Relaxed structures: Ir5CoAl6

A uniaxial stress strained Ir5CoAl6 along [100]. Positive strain is tensile. Indices refer to the conventional cell of the ordered crystal (Cmmm). On the cubic axes of the simpler crystal in which Co and Ir aren't told apart, [100] is of the type <110>. The atoms and the rest of the lattice relaxed, so that the only stress is the imposed one.

Ir5CoAl6 (Cmmm), -2% uniaxial strain along [100], spin-polarized, relaxed in PBE (VASP):
{"group": "Cmmm", "cell": {"a": 4.157, "b": 12.762, "c": 6.025}, "sites": [["Al", "4l", 0, 0.5, 0.2413], ["Al", "8n", 0, 0.1632, 0.2462], ["Co", "2a", 0, 0, 0], ["Ir", "2d", 0, 0, 0.5], ["Ir", "4i", 0, 0.3341, 0], ["Ir", "4j", 0, 0.3329, 0.5]]}

Ir5CoAl6 (Cmmm), -1% uniaxial strain along [100], spin-polarized, relaxed in PBE (VASP):
{"group": "Cmmm", "cell": {"a": 4.199, "b": 12.748, "c": 5.995}, "sites": [["Al", "4l", 0, 0.5, 0.2416], ["Al", "8n", 0, 0.1633, 0.2459], ["Co", "2a", 0, 0, 0], ["Ir", "2d", 0, 0, 0.5], ["Ir", "4i", 0, 0.334, 0], ["Ir", "4j", 0, 0.3329, 0.5]]}

Ir5CoAl6 (Cmmm), +1% uniaxial strain along [100], spin-polarized, relaxed in PBE (VASP):
{"group": "Cmmm", "cell": {"a": 4.284, "b": 12.706, "c": 5.951}, "sites": [["Al", "4l", 0, 0.5, 0.2425], ["Al", "8n", 0, 0.1634, 0.2454], ["Co", "2a", 0, 0, 0], ["Ir", "2d", 0, 0, 0.5], ["Ir", "4i", 0, 0.3339, 0], ["Ir", "4j", 0, 0.3328, 0.5]]}

Ir5CoAl6 (Cmmm), +2% uniaxial strain along [100], spin-polarized, relaxed in PBE (VASP):
{"group": "Cmmm", "cell": {"a": 4.326, "b": 12.683, "c": 5.933}, "sites": [["Al", "4l", 0, 0.5, 0.2429], ["Al", "8n", 0, 0.1635, 0.2452], ["Co", "2a", 0, 0, 0], ["Ir", "2d", 0, 0, 0.5], ["Ir", "4i", 0, 0.3339, 0], ["Ir", "4j", 0, 0.3328, 0.5]]}

Ir5CoAl6 (Cmmm), +2% uniaxial strain along [100], other dimensions held, spin-polarized, relaxed in PBE (VASP):
{"group": "Cmmm", "cell": {"a": 4.326, "b": 12.728, "c": 5.971}, "sites": [["Al", "4l", 0, 0.5, 0.2429], ["Al", "8n", 0, 0.1635, 0.2453], ["Co", "2a", 0, 0, 0], ["Ir", "2d", 0, 0, 0.5], ["Ir", "4i", 0, 0.3339, 0], ["Ir", "4j", 0, 0.3328, 0.5]]}
